Relaxed structures: Si5GeSn4

In Si5GeSn4, a fraction x of the Ge atoms was replaced by C. Every composition used one cell of 20 atoms with 2 of these sites, and the atoms and the lattice relaxed.

Si5GeSn4 (P1), relaxed in PBE (VASP):
20
Lattice="1.6489 -4.1893 -5.745 1.6486 4.1855 -5.7423 9.3212 -2.0921 5.6978" pbc="T T T"
Sn 4.91 -0.006 -9.485
Si 2.498 -0.003 -8.437
Si 6.431 0 -7.337
Si 2.295 -2.099 -7.2
Si 2.294 2.089 -7.199
Si 6.105 -2.095 -6.116
Ge 3.798 -2.097 -5.288
Ge 3.798 2.091 -5.287
Sn 10.099 -2.095 -4.711
Si 7.526 -2.094 -4.216
Sn 3.261 -0.004 -3.742
Sn 7.153 -4.189 -2.708
Si 0.849 -0.001 -2.694
Sn 7.153 -0.002 -2.707
Si 4.782 0.002 -1.593
Sn 9.14 -4.186 -0.689
Sn 9.14 0.002 -0.687
Si 4.457 -2.093 -0.372
Sn 8.45 -2.093 1.033
Si 5.878 -2.092 1.528

Si5GeSn4 (P1), relaxed in r2SCAN+SOC (VASP):
20
Lattice="1.6357 -4.155 -5.6954 1.6353 4.1525 -5.6937 9.2587 -2.0761 5.6528" pbc="T T T"
Sn 4.875 -0.004 -9.412
Si 2.476 -0.004 -8.374
Si 6.39 0 -7.279
Si 2.266 -2.082 -7.132
Si 2.266 2.072 -7.131
Si 6.057 -2.078 -6.051
Ge 3.766 -2.079 -5.241
Ge 3.766 2.075 -5.24
Sn 10.033 -2.074 -4.687
Si 7.479 -2.08 -4.171
Sn 3.239 -0.003 -3.717
Sn 7.115 -4.158 -2.679
Si 0.84 -0.002 -2.68
Sn 7.115 -0.004 -2.678
Si 4.755 0.001 -1.584
Sn 9.066 -4.148 -0.664
Sn 9.066 0.005 -0.663
Si 4.422 -2.077 -0.356
Sn 8.398 -2.072 1.007
Si 5.843 -2.079 1.523

Si10GeCSn8 (P1), relaxed in r2SCAN+SOC (VASP):
20
Lattice="1.5962 -4.0659 -5.5459 1.5981 4.0794 -5.5552 9.108 -2.0406 5.5319" pbc="T T T"
Si 2.493 -0.006 -8.151
Si 6.171 0 -7.099
Si 2.253 2.045 -6.974
Si 2.527 -2.037 -6.726
Si 5.54 -2.034 -5.843
C 3.706 -2.033 -5.198
Ge 3.706 2.041 -5.1
Sn 9.759 -2.045 -4.48
Si 7.16 -2.04 -4.071
Sn 3.232 -3.84 -3.815
Sn 3.244 -0.225 -3.832
Si 0.953 0.009 -2.584
Sn 6.92 0.034 -2.563
Sn 6.995 -4.086 -2.493
Si 4.546 0.013 -1.564
Sn 8.921 0.017 -0.653
Sn 9.075 -4.086 -0.576
Si 4.346 -2.026 -0.364
Sn 8.297 -2.011 1.073
Si 5.76 -2.022 1.493

Si5CSn4 (P1), relaxed in PBE (VASP):
20
Lattice="1.581 -3.9723 -5.4537 1.5789 3.9686 -5.4516 9.0754 -1.9861 5.4501" pbc="T T T"
Si 2.628 -0.005 -7.988
Si 5.993 0 -7.005
Si 2.567 -1.992 -6.643
Si 2.566 1.979 -6.642
Si 5.505 -1.985 -5.764
C 3.698 -1.989 -5.111
C 3.697 1.981 -5.11
Sn 9.723 -1.993 -4.259
Sn 3.283 -3.974 -3.965
Si 7.114 -1.983 -3.997
Sn 3.282 -0.004 -3.963
Si 1.049 -0.003 -2.535
Sn 6.868 -3.969 -2.39
Sn 6.867 0.001 -2.389
Si 4.413 0.002 -1.552
Sn 9.07 -3.974 -0.604
Sn 9.069 -0.004 -0.603
Si 3.925 -1.984 -0.311
Sn 8.143 -1.991 1.194
Si 5.534 -1.981 1.456
